Crystal record: Ag3In2Sn3 (R-3m)

The starting structure is that of Ag3In (Pm-3m), with 1/2 of the Ag replaced by Sn in one ordered arrangement.

r2SCAN: meta-GGA DFT (our DFT code), gave the structure
HSE06: hybrid DFT (our DFT code), relaxed for itself
PBEsol: plane-wave DFT (GPAW), relaxed for itself

Computing times, on virtual CPUs of a shared AMD EPYC server
Method | k-points | One run
r2SCAN (our DFT code) | 7×7×7 | 76 s on 1 CPU
r2SCAN (VASP) | 7×7×7 | not given
PBEsol (GPAW) | 7×7×7 | not given
MS0 (VASP) | 7×7×7 | not given
r2SCAN+rVV10 (our DFT code) | 7×7×7 | 42 s on 1 CPU
HSE06 (our DFT code) | 6×6×6 | 60 s on 8 CPUs
HISS (our DFT code) | 6×6×6 | 54 s on 8 CPUs
One run is the wall time to compute the 8-atom cell from scratch, at fixed geometry with those k-points, plus any analysis of its bands, orbitals and charges, which differs between methods.

A machine-learned potential finds that this structure, once disturbed, distorts and gains at least 20 meV per atom. HSE06 tends to make a metal's bands too wide and its moments too large, so a GGA is often nearer to measurement. The density of states is a broadened average over interpolated bands, and can be 20% or more from the value at the Fermi level itself.

Formation energy (eV/atom): r2SCAN gives 0.126, HSE06 gives 0.087, PBEsol gives 0.052
Volume per atom (Å³): r2SCAN gives 23.15, HSE06 gives 23.06, PBEsol gives 22.25
Bulk modulus (GPa): HSE06 gives 58
Density of states at E_F (states/eV per atom): r2SCAN gives 0.32, HSE06 gives 0.31, PBEsol gives 0.33
Highest phonon at Γ (cm⁻¹): HSE06 gives 178

It has no band gap in r2SCAN. It has none in HSE06 or HISS either.

At 0 K, LDA in our DFT code finds it unstable, with imaginary vibration at the zone centre (down to 53i cm⁻¹). In r2SCAN it is unstable against its elements.

The crystal is trigonal (R-3m). Its primitive cell in JSON:
{"lattice_angstrom": [[3.4756, 2.0067, 4.426], [-3.4756, 2.0067, 4.426], [0.0, -4.0133, 4.426]], "species": ["Ag", "Ag", "Ag", "In", "In", "Sn", "Sn", "Sn"], "fractional": [[0.5, 0.0, 0.5], [0.5, 0.5, 0.0], [0.0, 0.5, 0.5], [0.0, 0.0, 0.0], [0.5, 0.5, 0.5], [0.5, 0.0, 0.0], [0.0, 0.5, 0.0], [0.0, 0.0, 0.5]]}